Relaxed structures: Nb5Ga13

A uniaxial stress strained Nb5Ga13 along [001]. Positive strain is tensile. The atoms and the rest of the lattice relaxed, so that the only stress is the imposed one.

Nb5Ga13 (Cmmm), relaxed in PBE (GPAW) (doubtful):
{"group": "Cmmm", "cell": {"a": 3.8, "b": 40.612, "c": 3.798}, "sites": [["Ga", "2d", 0, 0, 0.5], ["Ga", "4i", 0, 0.0547, 0], ["Ga", "4i", 0, 0.1651, 0], ["Ga", "4i", 0, 0.3885, 0], ["Ga", "4j", 0, 0.2277, 0.5], ["Ga", "4j", 0, 0.3353, 0.5], ["Ga", "4j", 0, 0.4451, 0.5], ["Nb", "2b", 0, 0.5, 0], ["Nb", "4i", 0, 0.2834, 0], ["Nb", "4j", 0, 0.1082, 0.5]]}

Nb5Ga13 (Cmmm), -1% uniaxial strain along [001], relaxed in PBE (GPAW):
{"group": "Cmmm", "cell": {"a": 3.817, "b": 40.718, "c": 3.76}, "sites": [["Ga", "2d", 0, 0, 0.5], ["Ga", "4i", 0, 0.0547, 0], ["Ga", "4i", 0, 0.165, 0], ["Ga", "4i", 0, 0.3885, 0], ["Ga", "4j", 0, 0.2279, 0.5], ["Ga", "4j", 0, 0.3355, 0.5], ["Ga", "4j", 0, 0.4451, 0.5], ["Nb", "2b", 0, 0.5, 0], ["Nb", "4i", 0, 0.2837, 0], ["Nb", "4j", 0, 0.1081, 0.5]]}

Nb5Ga13 (Cmmm), -2% uniaxial strain along [001], relaxed in PBE (GPAW):
{"group": "Cmmm", "cell": {"a": 3.834, "b": 40.826, "c": 3.722}, "sites": [["Ga", "2d", 0, 0, 0.5], ["Ga", "4i", 0, 0.0546, 0], ["Ga", "4i", 0, 0.1649, 0], ["Ga", "4i", 0, 0.3885, 0], ["Ga", "4j", 0, 0.2281, 0.5], ["Ga", "4j", 0, 0.3357, 0.5], ["Ga", "4j", 0, 0.4452, 0.5], ["Nb", "2b", 0, 0.5, 0], ["Nb", "4i", 0, 0.284, 0], ["Nb", "4j", 0, 0.1079, 0.5]]}

Nb5Ga13 (Cmmm), -3% uniaxial strain along [001], relaxed in PBE (GPAW):
{"group": "Cmmm", "cell": {"a": 3.851, "b": 40.924, "c": 3.685}, "sites": [["Ga", "2d", 0, 0, 0.5], ["Ga", "4i", 0, 0.0545, 0], ["Ga", "4i", 0, 0.1649, 0], ["Ga", "4i", 0, 0.3885, 0], ["Ga", "4j", 0, 0.2282, 0.5], ["Ga", "4j", 0, 0.3358, 0.5], ["Ga", "4j", 0, 0.4452, 0.5], ["Nb", "2b", 0, 0.5, 0], ["Nb", "4i", 0, 0.2842, 0], ["Nb", "4j", 0, 0.1078, 0.5]]}

Nb5Ga13 (Cmmm), -3% uniaxial strain along [001], other dimensions held, relaxed in PBE (GPAW):
{"group": "Cmmm", "cell": {"a": 3.8, "b": 40.61, "c": 3.685}, "sites": [["Ga", "2d", 0, 0, 0.5], ["Ga", "4i", 0, 0.0546, 0], ["Ga", "4i", 0, 0.1649, 0], ["Ga", "4i", 0, 0.3886, 0], ["Ga", "4j", 0, 0.228, 0.5], ["Ga", "4j", 0, 0.3357, 0.5], ["Ga", "4j", 0, 0.4452, 0.5], ["Nb", "2b", 0, 0.5, 0], ["Nb", "4i", 0, 0.2841, 0], ["Nb", "4j", 0, 0.1079, 0.5]]}
